Relaxed structures: MgTe

Hydrostatic pressure was applied to MgTe. The atoms and the lattice relaxed at each pressure.

MgTe (P63mc), at 1.5 GPa, relaxed in PBE (VASP):
{"group": "P6_3mc", "cell": {"a": 4.544, "c": 14.806}, "sites": [["Mg", "2a", 0, 0, 0.4996], ["Mg", "2b", "1/3", "2/3", 0.25], ["Te", "2a", 0, 0, 0.1875], ["Te", "2b", "1/3", "2/3", 0.4379]]}

MgTe (P63mc), at 3 GPa, relaxed in PBE (VASP):
{"group": "P6_3mc", "cell": {"a": 4.492, "c": 14.635}, "sites": [["Mg", "2a", 0, 0, 0.4996], ["Mg", "2b", "1/3", "2/3", 0.25], ["Te", "2a", 0, 0, 0.1875], ["Te", "2b", "1/3", "2/3", 0.4379]]}

MgTe (P63mc), at 4.5 GPa, relaxed in PBE (VASP):
{"group": "P6_3mc", "cell": {"a": 4.447, "c": 14.484}, "sites": [["Mg", "2a", 0, 0, 0.4995], ["Mg", "2b", "1/3", "2/3", 0.25], ["Te", "2a", 0, 0, 0.1875], ["Te", "2b", "1/3", "2/3", 0.438]]}
